Crystal record: CoAg2Cu2Al5 (Cm)

The starting structure is that of AlCu (C2/m), with 2/5 of the Cu replaced by Ag and 1/5 of the Cu replaced by Co in one ordered arrangement.

Method
r2SCAN: meta-GGA DFT (our DFT code), gave the structure
HSE06: hybrid DFT (our DFT code), relaxed for itself
PBEsol: plane-wave DFT (our DFT code), relaxed for itself

Computing times, on virtual CPUs of a shared AMD EPYC server
Method | k-points | One run
r2SCAN (our DFT code) | 8×8×8 | 3.9 min on 1 CPU
r2SCAN (VASP) | 8×8×8 | not given
PBEsol (our DFT code) | 8×8×8 | 2.3 min on 1 CPU
MGGAC (VASP) | 8×8×8 | not given
r2SCAN+rVV10 (our DFT code) | 8×8×8 | 2.3 min on 1 CPU
HSE06 (our DFT code) | 8×8×8 | 2 min on 12 CPUs
HSE03 (our DFT code) | 8×8×8 | 1.9 min on 12 CPUs
PBEsol+DMFT (w2dynamics) | 8×8×8 | not given
One run is the wall time to compute the 10-atom cell from scratch, at fixed geometry with those k-points, plus any analysis of its bands, orbitals and charges, which differs between methods. DMFT's k-points and times are for primitive cells, which can have fewer atoms, and one run covers its bands and all the iterations of its loop.

The properties listed below are for a state with no moment on Co. HSE06 tends to make a metal's bands too wide and its moments too large, so a GGA is often nearer to measurement. The density of states is a broadened average over interpolated bands, and can be 20% or more from the value at the Fermi level itself.

Structure
data_CoAg2Cu2Al5
_symmetry_space_group_name_H-M 'Cm'
_symmetry_Int_Tables_number 8
_cell_length_a 12.353
_cell_length_b 4.122
_cell_length_c 6.935
_cell_angle_alpha 90
_cell_angle_beta 122.79
_cell_angle_gamma 90
loop_
_atom_site_label
_atom_site_fract_x
_atom_site_fract_y
_atom_site_fract_z
Al1 0.5138 0 0.5724
Al2 0.182 0 0.8629
Al3 0.832 0 0.1236
Al4 0.3498 0 0.7284
Al5 0.6427 0 0.275
Co1 0.7377 0 0.7187
Cu1 0.2682 0 0.2798
Cu2 0.8836 0 0.5316
Ag1 0.0048 0 0.9777
Ag2 0.0856 0 0.4299

Properties
Method | Formation energy (eV/atom) | Volume per atom (Å³) | Density of states at E_F (states/eV per atom)
r2SCAN | −0.151 | 14.84 | 0.28
HSE06 | −0.120 | 14.99 | 0.22
PBEsol | −0.202 | 14.67 | 0.30

It has no band gap in r2SCAN. It has none in HSE06 or HSE03 either. The force field EAM has no result, as it relaxes the crystal to another structure. Dynamical mean-field theory (PBEsol+DMFT in w2dynamics; U = 7.3 eV and J = 0.88 eV on Co d) describes the paramagnet at 600 K. Such results depend on U and J. The paramagnet is a Fermi liquid. It has a mass enhancement of 1.1 and no large unscreened d moment.

Stability
At 0 K, the machine-learned potential PET-OMat-S finds no imaginary vibration in a supercell of 80 atoms.